Relaxed structures: Cd5ZnS3Se3

One point defect at a time was put into Cd5ZnS3Se3: S vacancy (site 1 of 3); Se vacancy (site 2 of 3); Li interstitial. The perfect cell has 48 atoms. Its lattice was held, and the atoms relaxed.

Cd5ZnS3Se3 (P3m1), relaxed in r2SCAN:
{"group": "P3m1", "cell": {"a": 4.185, "c": 20.601}, "sites": [["Cd", "1a", 0, 0, 0.4903], ["Cd", "1b", "1/3", "2/3", 0.3264], ["Cd", "1b", "1/3", "2/3", 0.8455], ["Cd", "1c", "2/3", "1/3", 0.1626], ["Cd", "1c", "2/3", "1/3", 0.668], ["S", "1a", 0, 0, 0.1227], ["S", "1b", "1/3", "2/3", 0.4498], ["S", "1c", "2/3", "1/3", 0.286], ["Se", "1a", 0, 0, 0.6188], ["Se", "1b", "1/3", "2/3", 0.9741], ["Se", "1c", "2/3", "1/3", 0.7961], ["Zn", "1a", 0, 0, 0.0096]]}

Cd5ZnS3Se3 (P3m1), relaxed in r2SCAN+D4:
{"group": "P3m1", "cell": {"a": 4.168, "c": 20.528}, "sites": [["Cd", "1a", 0, 0, 0.5097], ["Cd", "1b", "1/3", "2/3", 0.1544], ["Cd", "1b", "1/3", "2/3", 0.6736], ["Cd", "1c", "2/3", "1/3", 0.3319], ["Cd", "1c", "2/3", "1/3", 0.8374], ["S", "1a", 0, 0, 0.8773], ["S", "1b", "1/3", "2/3", 0.5502], ["S", "1c", "2/3", "1/3", 0.714], ["Se", "1a", 0, 0, 0.3813], ["Se", "1b", "1/3", "2/3", 0.0258], ["Se", "1c", "2/3", "1/3", 0.2039], ["Zn", "1a", 0, 0, 0.9904]]}

A neutral S vacancy (site 1 of 3) in Cd5ZnS3Se3 (P3m1), 48-atom cell, relaxed in r2SCAN:
47
Lattice="8.37 0 0 -4.185 7.2486 0 0 0 20.6013" pbc="T T T"
Se -0.031 2.395 0.527
Se 4.153 2.392 0.538
Se -2.123 6.02 0.519
Se 2.058 6.02 0.538
Cd 0.004 2.415 3.178
Cd 4.203 2.445 3.214
Cd 2.129 6.037 3.214
Cd -2.069 6.051 3.173
Se 2.102 1.219 4.221
Se 6.295 1.215 4.246
Se 0.017 4.831 4.221
Se 4.236 4.859 4.296
Cd 2.128 1.201 6.869
Cd 6.394 1.273 6.895
Cd 0.014 4.863 6.869
Cd 4.354 4.927 6.972
Se 4.26 0.04 7.843
Se 2.182 3.673 7.813
Se 0.067 0.096 8.075
Se -1.973 3.63 8.075
Cd 2.777 4.016 10.31
Cd -0.135 7.168 10.479
Cd -0.063 0.501 10.801
Cd -1.688 3.315 10.801
S 4.286 2.353 11.342
S -2.218 5.965 11.27
S 2.091 6.156 11.342
Cd -0.181 2.309 13.303
Cd -2.143 6.009 13.809
Cd 4.071 2.357 13.902
Cd 1.987 5.967 13.902
S 1.891 1.208 14.555
S 6.209 1.166 14.635
S -0.099 4.654 14.555
S 4.12 4.792 14.681
Cd 2.003 1.187 17.124
Cd -0.061 4.762 17.124
Cd 6.229 1.177 17.179
Cd 4.134 4.8 17.222
S 2.033 3.587 18.032
S 6.228 3.586 18.044
S -0.074 7.203 17.979
S 4.13 7.221 18.044
Zn -0.039 7.223 20.332
Zn 2.058 3.602 20.37
Zn 6.242 3.598 20.376
Zn 4.147 7.227 20.376

A neutral S vacancy (site 1 of 3) in Cd5ZnS3Se3 (P3m1), 48-atom cell, relaxed in PBEsol:
47
Lattice="8.3003 0 0 -4.1502 7.1883 0 0 0 20.4222" pbc="T T T"
Se -0.03 2.376 0.522
Se 4.12 2.373 0.538
Se -2.104 5.971 0.516
Se 2.042 5.971 0.538
Cd 0.001 2.394 3.15
Cd -2.056 5.999 3.148
Cd 4.167 2.428 3.192
Cd 2.113 5.985 3.192
Se 2.082 1.208 4.186
Se 6.241 1.204 4.213
Se 0.015 4.789 4.186
Se 4.202 4.819 4.273
Cd 2.111 1.185 6.81
Cd 6.347 1.266 6.837
Cd 0.009 4.826 6.81
Cd 4.315 4.884 6.93
Se 2.156 3.638 7.743
Se 4.229 0.043 7.777
Se 0.068 0.098 8.017
Se -1.954 3.599 8.017
Cd 2.737 3.973 10.226
Cd -0.132 7.109 10.392
Cd -0.065 0.498 10.718
Cd -1.674 3.285 10.718
S 4.255 2.332 11.242
S -2.2 5.915 11.165
S 2.075 6.109 11.242
Cd -0.18 2.289 13.188
Cd -2.122 5.961 13.682
Cd 4.037 2.338 13.777
Cd 1.971 5.917 13.777
S 1.874 1.199 14.421
S -0.097 4.613 14.421
S 6.158 1.156 14.5
S 4.088 4.754 14.543
Cd 1.987 1.178 16.969
Cd 6.176 1.167 17.024
Cd -0.059 4.722 16.969
Cd 4.1 4.76 17.063
S -0.074 7.143 17.813
S 2.017 3.558 17.866
S 6.177 3.556 17.877
S 4.096 7.161 17.877
Zn 2.044 3.574 20.193
Zn 6.191 3.569 20.199
Zn -0.036 7.165 20.156
Zn 4.114 7.167 20.199

A neutral S vacancy (site 1 of 3) in Cd5ZnS3Se3 (P3m1), 48-atom cell, relaxed in r2SCAN+D4:
47
Lattice="8.3362 0 0 -4.1681 7.2194 0 0 0 20.5284" pbc="T T T"
Se -0.032 2.385 0.523
Se 4.135 2.382 0.534
Se -2.114 5.996 0.517
Se 2.049 5.996 0.534
Cd 0.001 2.404 3.164
Cd 4.185 2.437 3.2
Cd -2.063 6.026 3.161
Cd 2.122 6.011 3.2
Se 2.092 1.214 4.207
Se 6.267 1.209 4.233
Se 0.016 4.81 4.207
Se 4.218 4.839 4.289
Cd 2.117 1.192 6.845
Cd 0.01 4.843 6.845
Cd 6.372 1.269 6.87
Cd 4.33 4.904 6.956
Se 4.244 0.041 7.816
Se 2.165 3.653 7.794
Se 0.065 0.094 8.056
Se -1.967 3.615 8.056
Cd 2.764 3.999 10.284
Cd -0.142 7.135 10.442
Cd -0.061 0.513 10.767
Cd -1.668 3.297 10.767
S -2.219 5.935 11.226
S 4.274 2.339 11.302
S 2.081 6.138 11.302
Cd -0.171 2.305 13.242
Cd -2.134 5.984 13.757
Cd 4.06 2.346 13.852
Cd 1.98 5.948 13.852
S 1.882 1.205 14.499
S -0.097 4.633 14.499
S 6.195 1.167 14.581
S 4.104 4.773 14.628
Cd 1.995 1.182 17.058
Cd 6.205 1.173 17.116
Cd -0.06 4.742 17.058
Cd 4.118 4.781 17.161
S -0.074 7.174 17.911
S 2.024 3.572 17.966
S 6.204 3.572 17.98
S 4.114 7.192 17.98
Zn 2.05 3.587 20.298
Zn 6.217 3.584 20.305
Zn -0.039 7.194 20.258
Zn 4.131 7.197 20.305

A neutral Se vacancy (site 2 of 3) in Cd5ZnS3Se3 (P3m1), 48-atom cell, relaxed in r2SCAN:
{"group": "P3m1", "cell": {"a": 8.37, "c": 20.601}, "sites": [["Cd", "1a", 0, 0, 0.508], ["Cd", "1b", "1/3", "2/3", 0.2941], ["Cd", "1b", "1/3", "2/3", 0.8383], ["Cd", "1c", "2/3", "1/3", 0.1575], ["Cd", "1c", "2/3", "1/3", 0.6688], ["Cd", "3d", 0.0051, 0.5026, 0.5027], ["Cd", "3d", 0.1668, 0.3335, 0.6724], ["Cd", "3d", 0.187, 0.374, 0.1651], ["Cd", "3d", 0.3318, 0.1659, 0.8391], ["Cd", "3d", 0.3392, 0.1696, 0.3336], ["S", "1a", 0, 0, 0.8846], ["S", "1b", "1/3", "2/3", 0.7144], ["S", "1c", "2/3", "1/3", 0.5431], ["S", "3d", 0.0007, 0.5004, 0.88], ["S", "3d", 0.1674, 0.3349, 0.5482], ["S", "3d", 0.3345, 0.1673, 0.7143], ["Se", "1a", 0, 0, 0.38], ["Se", "1c", "2/3", "1/3", 0.0283], ["Se", "3d", 0.0241, 0.512, 0.3722], ["Se", "3d", 0.1698, 0.3395, 0.0343], ["Se", "3d", 0.3289, 0.1644, 0.2041], ["Zn", "1a", 0, 0, 0.9998], ["Zn", "3d", 0.0013, 0.5007, 0.9936]]}

A neutral Se vacancy (site 2 of 3) in Cd5ZnS3Se3 (P3m1), 48-atom cell, relaxed in PBEsol:
{"group": "P3m1", "cell": {"a": 8.3, "c": 20.422}, "sites": [["Cd", "1a", 0, 0, 0.5078], ["Cd", "1b", "1/3", "2/3", 0.292], ["Cd", "1b", "1/3", "2/3", 0.8381], ["Cd", "1c", "2/3", "1/3", 0.1581], ["Cd", "1c", "2/3", "1/3", 0.6685], ["Cd", "3d", 0.0054, 0.5027, 0.5027], ["Cd", "3d", 0.1667, 0.3335, 0.6722], ["Cd", "3d", 0.1878, 0.3755, 0.1657], ["Cd", "3d", 0.3316, 0.1658, 0.8389], ["Cd", "3d", 0.3404, 0.1702, 0.3341], ["S", "1a", 0, 0, 0.8845], ["S", "1b", "1/3", "2/3", 0.7141], ["S", "1c", "2/3", "1/3", 0.5427], ["S", "3d", 0.0007, 0.5004, 0.8798], ["S", "3d", 0.1674, 0.3347, 0.5481], ["S", "3d", 0.3346, 0.1673, 0.7141], ["Se", "1a", 0, 0, 0.3798], ["Se", "1c", "2/3", "1/3", 0.0287], ["Se", "3d", 0.0268, 0.5134, 0.372], ["Se", "3d", 0.1699, 0.3399, 0.0347], ["Se", "3d", 0.3285, 0.1643, 0.2046], ["Zn", "1a", 0, 0, 0.0004], ["Zn", "3d", 0.0012, 0.5006, 0.9937]]}

A neutral Se vacancy (site 2 of 3) in Cd5ZnS3Se3 (P3m1), 48-atom cell, relaxed in r2SCAN+D4:
{"group": "P3m1", "cell": {"a": 8.336, "c": 20.528}, "sites": [["Cd", "1a", 0, 0, 0.508], ["Cd", "1b", "1/3", "2/3", 0.2935], ["Cd", "1b", "1/3", "2/3", 0.8384], ["Cd", "1c", "2/3", "1/3", 0.1578], ["Cd", "1c", "2/3", "1/3", 0.6685], ["Cd", "3d", 0.0053, 0.5027, 0.5024], ["Cd", "3d", 0.1668, 0.3335, 0.6724], ["Cd", "3d", 0.1891, 0.3782, 0.1655], ["Cd", "3d", 0.3315, 0.1657, 0.8392], ["Cd", "3d", 0.3392, 0.1696, 0.3332], ["S", "1a", 0, 0, 0.8851], ["S", "1b", "1/3", "2/3", 0.7145], ["S", "1c", "2/3", "1/3", 0.5427], ["S", "3d", 0.0007, 0.5004, 0.8802], ["S", "3d", 0.1675, 0.335, 0.5482], ["S", "3d", 0.3347, 0.1673, 0.7144], ["Se", "1a", 0, 0, 0.38], ["Se", "1c", "2/3", "1/3", 0.0285], ["Se", "3d", 0.0248, 0.5124, 0.3719], ["Se", "3d", 0.1699, 0.3398, 0.0346], ["Se", "3d", 0.3277, 0.1638, 0.2038], ["Zn", "1a", 0, 0, 0.0006], ["Zn", "3d", 0.0012, 0.5006, 0.9938]]}

A neutral Li interstitial in Cd5ZnS3Se3 (P3m1), 48-atom cell, relaxed in r2SCAN:
{"group": "P3m1", "cell": {"a": 8.37, "c": 20.601}, "sites": [["Cd", "1a", 0, 0, 0.3291], ["Cd", "1a", 0, 0, 0.8341], ["Cd", "1b", "1/3", "2/3", 0.1498], ["Cd", "1b", "1/3", "2/3", 0.673], ["Cd", "1c", "2/3", "1/3", 0.5076], ["Cd", "3d", 0.0146, 0.5073, 0.3345], ["Cd", "3d", 0.1666, 0.3331, 0.512], ["Cd", "3d", 0.3273, 0.1637, 0.1485], ["Cd", "3d", 0.3343, 0.1672, 0.6721], ["Cd", "3d", 0.5, 0.0001, 0.8348], ["Li", "1c", "2/3", "1/3", 0.2477], ["S", "1a", 0, 0, 0.7109], ["S", "1b", "1/3", "2/3", 0.5494], ["S", "1c", "2/3", "1/3", 0.8744], ["S", "3d", 0.1666, 0.3332, 0.8743], ["S", "3d", 0.3359, 0.1679, 0.5483], ["S", "3d", 0.5001, 0.0002, 0.7119], ["Se", "1a", 0, 0, 0.2016], ["Se", "1b", "1/3", "2/3", 0.023], ["Se", "1c", "2/3", "1/3", 0.3747], ["Se", "3d", 0.1638, 0.3275, 0.3825], ["Se", "3d", 0.3335, 0.1668, 0.0219], ["Se", "3d", 0.501, 0.0021, 0.2033], ["Zn", "1c", "2/3", "1/3", 0.9867], ["Zn", "3d", 0.1666, 0.3331, 0.9867]]}

A neutral Li interstitial in Cd5ZnS3Se3 (P3m1), 48-atom cell, relaxed in PBEsol:
{"group": "P3m1", "cell": {"a": 8.3, "c": 20.422}, "sites": [["Cd", "1a", 0, 0, 0.329], ["Cd", "1a", 0, 0, 0.834], ["Cd", "1b", "1/3", "2/3", 0.1489], ["Cd", "1b", "1/3", "2/3", 0.6729], ["Cd", "1c", "2/3", "1/3", 0.5086], ["Cd", "3d", 0.0134, 0.5067, 0.3343], ["Cd", "3d", 0.1667, 0.3333, 0.5119], ["Cd", "3d", 0.3284, 0.1642, 0.1488], ["Cd", "3d", 0.3342, 0.1671, 0.6722], ["Cd", "3d", 0.5, 0.0001, 0.8347], ["Li", "1c", "2/3", "1/3", 0.248], ["S", "1a", 0, 0, 0.7107], ["S", "1b", "1/3", "2/3", 0.5493], ["S", "1c", "2/3", "1/3", 0.8742], ["S", "3d", 0.1666, 0.3331, 0.8741], ["S", "3d", 0.3353, 0.1677, 0.5483], ["S", "3d", 0.5001, 0.0002, 0.7117], ["Se", "1a", 0, 0, 0.2016], ["Se", "1b", "1/3", "2/3", 0.0223], ["Se", "1c", "2/3", "1/3", 0.3758], ["Se", "3d", 0.1637, 0.3275, 0.3824], ["Se", "3d", 0.3336, 0.1668, 0.0221], ["Se", "3d", 0.5002, 0.0004, 0.2033], ["Zn", "1c", "2/3", "1/3", 0.9871], ["Zn", "3d", 0.1663, 0.3326, 0.987]]}

A neutral Li interstitial in Cd5ZnS3Se3 (P3m1), 48-atom cell, relaxed in r2SCAN+D4:
{"group": "P3m1", "cell": {"a": 8.336, "c": 20.528}, "sites": [["Cd", "1a", 0, 0, 0.3289], ["Cd", "1a", 0, 0, 0.834], ["Cd", "1b", "1/3", "2/3", 0.1496], ["Cd", "1b", "1/3", "2/3", 0.6731], ["Cd", "1c", "2/3", "1/3", 0.5073], ["Cd", "3d", 0.0149, 0.5075, 0.3344], ["Cd", "3d", 0.1665, 0.3331, 0.5122], ["Cd", "3d", 0.3277, 0.1638, 0.1484], ["Cd", "3d", 0.3344, 0.1672, 0.6721], ["Cd", "3d", 0.5, 0.0001, 0.8348], ["Li", "1c", "2/3", "1/3", 0.2479], ["S", "1a", 0, 0, 0.7108], ["S", "1b", "1/3", "2/3", 0.5495], ["S", "1c", "2/3", "1/3", 0.8744], ["S", "3d", 0.1666, 0.3332, 0.8743], ["S", "3d", 0.3361, 0.1681, 0.5484], ["S", "3d", 0.5001, 0.0002, 0.7119], ["Se", "1a", 0, 0, 0.2016], ["Se", "1b", "1/3", "2/3", 0.0228], ["Se", "1c", "2/3", "1/3", 0.3747], ["Se", "3d", 0.1636, 0.3272, 0.3827], ["Se", "3d", 0.3336, 0.1668, 0.0218], ["Se", "3d", 0.5009, 0.0017, 0.2034], ["Zn", "1c", "2/3", "1/3", 0.9868], ["Zn", "3d", 0.1666, 0.3331, 0.9867]]}
